Tetragonal Ti3Cu5 from first principles

The starting structure is a calculated one from the Alexandria database (agm002190739).

VASP relaxed the cell in r2SCAN, with PBE PAW potentials (Ti_sv, Cu), a 500 eV cutoff, Gaussian smearing of 0.1 eV. A copy was also relaxed with PBEsol (VASP) and the machine-learned potential SevenNet-l3i5.

Computing times, on virtual CPUs of a shared Intel Xeon server
Method | k-points | One run
r2SCAN (VASP) | 13×13×4 | not given
r2SCAN (GPAW) | 13×13×4 | 6.3 min on 8 CPUs
PBEsol (VASP) | 13×13×4 | not given
SevenNet-l3i5 | n/a | under 1 s on 1 CPU
PBEsol+DMFT (w2dynamics) | 12×12×4 | not given
One run is the wall time to compute the 8-atom cell from scratch, at fixed geometry with those k-points, plus any analysis of its bands, orbitals and charges, which differs between methods. DMFT's k-points and times are for primitive cells, which can have fewer atoms, and one run covers its bands and all the iterations of its loop.

A machine-learned potential finds that this structure, once disturbed, distorts and gains at least 5 meV per atom. r2SCAN tends to overstate a metal's moments. The density of states is a broadened average over interpolated bands, and can be 20% or more from the value at the Fermi level itself. The spins were started parallel, and another order may lie lower.

Property | Method and value
Formation energy (eV/atom) | r2SCAN gives −0.101, PBEsol gives −0.092, SevenNet-l3i5 gives −0.113
Spin moment per atom (μB) | r2SCAN gives 0.19, PBEsol gives 0.13
Volume per atom (Å³) | r2SCAN gives 13.51, PBEsol gives 13.23, SevenNet-l3i5 gives 13.76
Density of states at E_F (states/eV per atom) | r2SCAN gives 0.45, PBEsol gives 0.69

It has no band gap in r2SCAN, and the states at the Fermi level are mainly Ti d. Dynamical mean-field theory (PBEsol+DMFT in w2dynamics; U = 3.7 eV and J = 0.57 eV on Ti d) describes the paramagnet at 600 K. Such results depend on U and J. The paramagnet is a Fermi liquid. It has a mass enhancement of 1.4 and no large unscreened d moment.

At 0 K, SevenNet-l3i5 finds almost no stiffness against one strain.

data_Ti3Cu5
_symmetry_space_group_name_H-M 'P4/mmm'
_symmetry_Int_Tables_number 123
_cell_length_a 3.115
_cell_length_b 3.115
_cell_length_c 11.135
_cell_angle_alpha 90
_cell_angle_beta 90
_cell_angle_gamma 90
loop_
_atom_site_label
_atom_site_fract_x
_atom_site_fract_y
_atom_site_fract_z
Ti1 0 0 0
Ti2 0.5 0.5 0.3672
Cu1 0 0 0.5
Cu2 0 0 0.2383
Cu3 0.5 0.5 0.1266